ScBP2 (P-3m1)

This crystal was derived from AlBN2 (P-3m1; itself made from BN by substitution) by replacing N by P, then replacing Al by Sc.

PBE+D3(BJ): plane-wave DFT (VASP), gave the structure

Computing times, on virtual CPUs of a shared server
Method | k-points | One run
PBE+D3(BJ) (VASP) | 14×14×3 | 83 s on 1 CPU
revTPSS (VASP) | 14×14×3 | 7.4 min on 1 CPU
One run is the wall time to compute the 8-atom cell from scratch, at fixed geometry with those k-points, plus any analysis of its bands, orbitals and charges, which differs between methods.

An atom moved by 0.9 Å as the cell relaxed, so its bonds may not be those that it was built with. The density of states is a broadened average over interpolated bands, and can be 20% or more from the value at the Fermi level itself. The formation energy's elemental references include orthorhombic P.

Method | Formation energy (eV/atom) | Volume per atom (Å³) | Density of states at E_F (states/eV per atom)
PBE+D3(BJ) | −0.555 | 13.84 | 0.47

It has no band gap in PBE+D3(BJ), and the states at the Fermi level are mainly Sc d.

The crystal is trigonal (P-3m1). Its primitive cell in JSON:
{"lattice_angstrom": [[3.2183, 0.0, 0.0], [-1.6092, 2.7871, 0.0], [0.0, 0.0, 12.3422]], "species": ["B", "B", "P", "P", "P", "P", "Sc", "Sc"], "fractional": [[0.0, 0.0, 0.57], [0.0, 0.0, 0.43], [0.6667, 0.3333, 0.9406], [0.3333, 0.6667, 0.0594], [0.6667, 0.3333, 0.3754], [0.3333, 0.6667, 0.6246], [0.0, 0.0, 0.222], [0.0, 0.0, 0.778]]}